Relaxed structures: LaBiIn2O6

Biaxial strain was applied to LaBiIn2O6 in the (0001) plane. Positive strain is tensile. The atoms and the rest of the lattice relaxed, so that the only stress is the imposed one.

LaBiIn2O6 (P-3m1), unstable to distortion according to a learned potential, relaxed in PBE+D3 (VASP):
{"group": "P-3m1", "cell": {"a": 3.786, "c": 12.621}, "sites": [["Bi", "1a", 0, 0, 0], ["In", "2d", "1/3", "2/3", 0.2507], ["La", "1b", 0, 0, 0.5], ["O", "2c", 0, 0, 0.252], ["O", "2d", "1/3", "2/3", 0.083], ["O", "2d", "1/3", "2/3", 0.4179]]}

LaBiIn2O6 (P-3m1), -0.8% biaxial strain in the (0001) plane, relaxed in PBEsol (GPAW):
{"group": "P-3m1", "cell": {"a": 3.74, "c": 12.551}, "sites": [["Bi", "1a", 0, 0, 0], ["In", "2d", "1/3", "2/3", 0.2503], ["La", "1b", 0, 0, 0.5], ["O", "2c", 0, 0, 0.2515], ["O", "2d", "1/3", "2/3", 0.0834], ["O", "2d", "1/3", "2/3", 0.4169]]}

LaBiIn2O6 (P-3m1), -1.6% biaxial strain in the (0001) plane, relaxed in PBEsol (GPAW):
{"group": "P-3m1", "cell": {"a": 3.71, "c": 12.675}, "sites": [["Bi", "1a", 0, 0, 0], ["In", "2d", "1/3", "2/3", 0.2505], ["La", "1b", 0, 0, 0.5], ["O", "2c", 0, 0, 0.2517], ["O", "2d", "1/3", "2/3", 0.0845], ["O", "2d", "1/3", "2/3", 0.4161]]}

LaBiIn2O6 (P-3m1), -2.4% biaxial strain in the (0001) plane, relaxed in PBEsol (GPAW):
{"group": "P-3m1", "cell": {"a": 3.68, "c": 12.8}, "sites": [["Bi", "1a", 0, 0, 0], ["In", "2d", "1/3", "2/3", 0.2506], ["La", "1b", 0, 0, 0.5], ["O", "2c", 0, 0, 0.2519], ["O", "2d", "1/3", "2/3", 0.0855], ["O", "2d", "1/3", "2/3", 0.4152]]}

LaBiIn2O6 (P-3m1), -2.4% biaxial strain in the (0001) plane, relaxed in PBE+D3 (VASP):
{"group": "P-3m1", "cell": {"a": 3.695, "c": 12.987}, "sites": [["Bi", "1a", 0, 0, 0], ["In", "2d", "1/3", "2/3", 0.2512], ["La", "1b", 0, 0, 0.5], ["O", "2c", 0, 0, 0.2524], ["O", "2d", "1/3", "2/3", 0.0861], ["O", "2d", "1/3", "2/3", 0.4155]]}

LaBiIn2O6 (P-3m1), -2.4% biaxial strain in the (0001) plane, other dimensions held, relaxed in PBEsol (GPAW):
{"group": "P-3m1", "cell": {"a": 3.68, "c": 12.427}, "sites": [["Bi", "1a", 0, 0, 0], ["In", "2d", "1/3", "2/3", 0.2501], ["La", "1b", 0, 0, 0.5], ["O", "2c", 0, 0, 0.2512], ["O", "2d", "1/3", "2/3", 0.0834], ["O", "2d", "1/3", "2/3", 0.4166]]}
